Relaxed structures: Si2N2O

A uniaxial stress strained Si2N2O along [100]. Positive strain is tensile. The atoms and the rest of the lattice relaxed, so that the only stress is the imposed one.

Si2N2O (Cmc21), -1% uniaxial strain along [100], relaxed in PBE (VASP):
{"group": "Cmc2_1", "cell": {"a": 8.876, "b": 5.565, "c": 4.902}, "sites": [["N", "8b", 0.2194, 0.1234, 0.8847], ["O", "4a", 0, 0.2104, 0.2802], ["Si", "8b", 0.1779, 0.1496, 0.2288]]}

Si2N2O (Cmc21), +1% uniaxial strain along [100], relaxed in PBE (VASP):
{"group": "Cmc2_1", "cell": {"a": 9.056, "b": 5.529, "c": 4.889}, "sites": [["N", "8b", 0.2197, 0.1235, 0.8854], ["O", "4a", 0, 0.2076, 0.2774], ["Si", "8b", 0.1764, 0.151, 0.2295]]}

Si2N2O (Cmc21), +2% uniaxial strain along [100], relaxed in PBE (VASP):
{"group": "Cmc2_1", "cell": {"a": 9.145, "b": 5.511, "c": 4.882}, "sites": [["N", "8b", 0.2197, 0.1236, 0.8856], ["O", "4a", 0, 0.2067, 0.2763], ["Si", "8b", 0.1756, 0.1518, 0.2299]]}

Si2N2O (Cmc21), +2% uniaxial strain along [100], other dimensions held, relaxed in PBE (VASP):
{"group": "Cmc2_1", "cell": {"a": 9.145, "b": 5.548, "c": 4.896}, "sites": [["N", "8b", 0.2213, 0.1231, 0.8864], ["O", "4a", 0, 0.2019, 0.2743], ["Si", "8b", 0.1762, 0.1505, 0.2301]]}
